Relaxed structures: TiMnIrZn

The outermost plane of Ti on both faces of a (110) film of TiMnIrZn was replaced by Zr, Hf or Ta. The film has 16 atoms in its cell. They relaxed, at the in-plane lattice that an earlier step gave it.

A (110) film of TiMnIrZn, about 8 Å thick, spin-polarized, relaxed in PBEsol:
16
Lattice="5.9858 0 0 0 4.2326 0 0 0 19.3493" pbc="T T F"
Zn 0.013 2.116 6.123
Ti 2.813 2.116 6.505
Mn 4.649 0 6.581
Ir 1.347 0 6.674
Mn 1.518 2.116 8.467
Ir 4.544 2.116 8.465
Zn 3.023 0 8.664
Ti 0.051 0 8.782
Ti 3.043 2.116 10.567
Zn 0.03 2.116 10.686
Ir 1.551 0 10.884
Mn 4.51 0 10.882
Ir 4.34 2.116 12.675
Ti 5.806 0 12.844
Mn 1.656 2.116 12.768
Zn 3.006 0 13.227

A (110) film of TiMnIrZn, about 8 Å thick, with Zr for the outermost Ti, spin-polarized, relaxed in PBEsol:
16
Lattice="5.9858 0 0 0 4.2326 0 0 0 20.1033" pbc="T T F"
Zn 5.969 2.116 6.369
Zr 2.91 2.116 6.67
Ir 1.289 0 7.038
Mn 4.733 0 6.975
Mn 1.445 2.116 8.825
Ir 4.564 2.116 8.848
Zn 3.011 0 8.986
Ti 0.023 0 9.213
Ti 3.016 2.116 10.89
Zn 0.018 2.116 11.117
Ir 1.571 0 11.255
Mn 4.438 0 11.279
Mn 1.74 2.116 13.129
Ir 4.282 2.116 13.065
Zr 5.903 0 13.434
Zn 2.976 0 13.734

A (110) film of TiMnIrZn, about 8 Å thick, with Hf for the outermost Ti, spin-polarized, relaxed in PBEsol:
16
Lattice="5.9858 0 0 0 4.2326 0 0 0 20.1033" pbc="T T F"
Zn 5.977 2.116 6.365
Hf 2.914 2.116 6.714
Ir 1.306 0 7.031
Mn 4.732 0 6.954
Mn 1.437 2.116 8.848
Ir 4.553 2.116 8.856
Zn 3.008 0 8.987
Ti 0.017 0 9.199
Ti 3.01 2.116 10.904
Zn 0.015 2.116 11.116
Ir 1.56 0 11.248
Mn 4.429 0 11.255
Mn 1.739 2.116 13.15
Ir 4.299 2.116 13.072
Hf 5.907 0 13.39
Zn 2.984 0 13.738

A (110) film of TiMnIrZn, about 8 Å thick, with Ta for the outermost Ti, spin-polarized, relaxed in PBEsol:
16
Lattice="5.9858 0 0 0 4.2326 0 0 0 20.1033" pbc="T T F"
Zn 5.972 2.116 6.421
Ta 2.827 2.116 6.871
Ir 1.34 0 7.013
Mn 4.672 0 6.961
Ir 4.559 2.116 8.848
Mn 1.502 2.116 8.879
Zn 3.012 0 9.026
Ti 0.059 0 9.182
Ti 3.052 2.116 10.921
Zn 0.019 2.116 11.077
Mn 4.495 0 11.225
Ir 1.566 0 11.255
Mn 1.679 2.116 13.142
Ir 4.333 2.116 13.091
Ta 5.82 0 13.232
Zn 2.979 0 13.682
